Computed properties of Mg2BeCd2HgSe6 (Pm)

Mg2BeCd2HgSe6 was built from Be3Cd2HgTe6 (Pm; itself made from CdTe by substitution) by replacing 66.7% of the Be by Mg in an ordered pattern, then replacing Te by Se.

The geometry is from r2SCAN (VASP, 450 eV cutoff) under symmetry constraints. Single-point runs followed with the hybrid PBE0 (VASP). Values from PBEsol (VASP) follow a separate relaxation.

Computing times, on virtual CPUs of a shared Intel Xeon server
Method | k-points | One run
r2SCAN (VASP) | 3×5×2 | not given
r2SCAN (GPAW) | 3×5×2 | 5.3 min on 8 CPUs
PBEsol (VASP) | 3×5×2 | not given
SCAN (VASP) | 3×5×2 | not given
PBE0 (VASP) | 2×3×1 | not given
One run is the wall time to compute the 12-atom cell from scratch, at fixed geometry with those k-points, plus any analysis of its bands, orbitals and charges, which differs between methods.

Spin-orbit coupling is left out of the properties listed below, though the crystal holds Hg.

Band gap (eV): r2SCAN gives 1.54, PBE0 gives 2.75, PBEsol gives 1.02
Formation energy (eV/atom): r2SCAN gives −0.893, PBEsol gives −0.715
Volume per atom (Å³): r2SCAN gives 25.88, PBEsol gives 25.47
Harmonic-mean electron mass (m_e): r2SCAN gives 0.155, PBEsol gives 0.117
Harmonic-mean hole mass (m_e): r2SCAN gives 0.37, PBEsol gives 0.28

In r2SCAN the gap is direct; the valence edge is mainly Se p.

At 0 K, the machine-learned potential PET-OMat-S finds no imaginary vibration in a supercell of 24 atoms.

The crystal is monoclinic (Pm). Its primitive cell in extended XYZ format, in Å:
12
Lattice="-7.2374 0 -0.1226 0 4.1691 0 0.2083 0 -10.2895" pbc="T T T"
Mg -6.949 0 -10.406
Mg -2.406 0 -3.46
Be -4.74 0 -6.917
Cd -5.942 2.085 -3.669
Cd -1.074 2.085 -6.903
Se -3.702 2.085 -7.535
Se -6.825 0 -7.82
Se -1.219 2.085 -4.269
Se -2.316 0 -0.89
Se -4.678 0 -4.681
Se -6.033 2.085 -1.032
Hg -3.423 2.085 -10.156

Mg has 4 Se at 2.53 to 2.59 Å; Be has 4 Se at 2.24 to 2.41 Å; Cd has 4 Se at 2.62 to 2.70 Å.